Relaxed structures: TiNbO4

Films of TiNbO4 with (100) faces were cut to different thicknesses. Each has the bulk's composition, and bare surfaces. The in-plane lattice was held at the bulk's, and all atoms relaxed.

The (100) surface of TiNbO4 (I-4m2), 3.9 Å film, spin-polarized, relaxed in r2SCAN (VASP):
12
Lattice="3.9055 0 0 0 9.7574 0 0 0 14.9509" pbc="T T F"
O 0 9.158 6.299
O 1.953 3.044 6.46
O 0 5.248 6.547
O 1.953 6.943 6.486
Ti 0 7.258 6.821
Nb 1.953 4.94 6.959
Nb 0 0.061 7.992
Ti 1.953 2.379 8.13
O 1.953 0.369 8.404
O 0 2.065 8.465
O 0 7.922 8.491
O 1.953 4.279 8.651

The (100) surface of TiNbO4 (I-4m2), 5.9 Å film, spin-polarized, relaxed in r2SCAN (VASP):
18
Lattice="3.9055 0 0 0 9.7574 0 0 0 16.9018" pbc="T T F"
O 0 5.259 6.183
O 1.953 7.022 6.212
Nb 1.953 4.923 6.619
Ti 0 7.357 6.604
O 0 9.158 6.571
O 1.953 3.049 6.84
O 1.953 0.042 8.451
O 0 1.968 8.451
Ti 1.953 2.082 8.451
O 1.953 5.258 8.451
O 0 7.4 8.451
Nb 0 9.723 8.451
O 1.953 3.049 10.062
Nb 1.953 4.923 10.283
Ti 0 7.357 10.298
O 0 9.158 10.331
O 0 5.259 10.719
O 1.953 7.022 10.69

The (100) surface of TiNbO4 (I-4m2), 7.8 Å film, spin-polarized, relaxed in r2SCAN (VASP):
24
Lattice="3.9055 0 0 0 9.7574 0 0 0 18.8526" pbc="T T F"
O 1.953 6.94 6.307
O 0 5.229 6.374
O 0 9.125 6.438
O 1.953 3.049 6.563
Ti 0 7.228 6.74
Nb 1.953 4.956 6.81
Nb 0 0.061 8.145
Ti 1.953 2.392 8.29
O 1.953 0.385 8.373
O 0 2.062 8.414
O 0 7.665 8.494
O 1.953 4.576 8.605
O 0 9.454 10.247
O 1.953 2.786 10.359
O 1.953 6.941 10.439
O 0 5.264 10.48
Ti 0 7.27 10.563
Nb 1.953 4.939 10.708
Nb 0 0.077 12.043
Ti 1.953 2.35 12.113
O 0 7.928 12.29
O 1.953 4.246 12.414
O 1.953 0.35 12.479
O 0 2.061 12.546
